Relaxed structures: LaAl2B

A uniaxial stress strained LaAl2B along [11-20]. Positive strain is tensile. The atoms and the rest of the lattice relaxed, so that the only stress is the imposed one.

LaAl2B (P6222), -2% uniaxial strain along [11-20], relaxed in PBE (VASP):
{"group": "C222", "cell": {"a": 5.499, "b": 9.804, "c": 8.313}, "sites": [["Al", "4g", 0, 0.1541, 0], ["Al", "8l", 0.221, 0.071, 0.667], ["B", "2c", 0, 0.5, 0.5], ["B", "4k", 0.25, 0.25, 0.8264], ["La", "2b", 0, 0.5, 0], ["La", "4k", 0.25, 0.25, 0.3358]]}

LaAl2B (P6222), -1% uniaxial strain along [11-20], relaxed in PBE (VASP):
{"group": "C222", "cell": {"a": 5.555, "b": 9.757, "c": 8.282}, "sites": [["Al", "4g", 0, 0.1502, 0], ["Al", "8l", 0.2211, 0.0724, 0.6668], ["B", "2c", 0, 0.5, 0.5], ["B", "4k", 0.25, 0.25, 0.8303], ["La", "2b", 0, 0.5, 0], ["La", "4k", 0.25, 0.25, 0.3345]]}

LaAl2B (P6222), +1% uniaxial strain along [11-20], relaxed in PBE (VASP):
{"group": "C222", "cell": {"a": 5.667, "b": 9.686, "c": 8.24}, "sites": [["Al", "4g", 0, 0.1454, 0], ["Al", "8l", 0.2215, 0.0752, 0.6664], ["B", "2c", 0, 0.5, 0.5], ["B", "4k", 0.25, 0.25, 0.8364], ["La", "2b", 0, 0.5, 0], ["La", "4k", 0.25, 0.25, 0.332]]}

LaAl2B (P6222), +2% uniaxial strain along [11-20], relaxed in PBE (VASP):
{"group": "C222", "cell": {"a": 5.724, "b": 9.653, "c": 8.221}, "sites": [["Al", "4g", 0, 0.1434, 0], ["Al", "8l", 0.222, 0.0767, 0.6662], ["B", "2c", 0, 0.5, 0.5], ["B", "4k", 0.25, 0.25, 0.8395], ["La", "2b", 0, 0.5, 0], ["La", "4k", 0.25, 0.25, 0.331]]}

LaAl2B (P6222), +2% uniaxial strain along [11-20], other dimensions held, relaxed in PBE (VASP):
{"group": "C222", "cell": {"a": 5.724, "b": 9.719, "c": 8.26}, "sites": [["Al", "4g", 0, 0.1445, 0], ["Al", "8l", 0.2224, 0.0762, 0.6663], ["B", "2c", 0, 0.5, 0.5], ["B", "4k", 0.25, 0.25, 0.8379], ["La", "2b", 0, 0.5, 0], ["La", "4k", 0.25, 0.25, 0.3315]]}
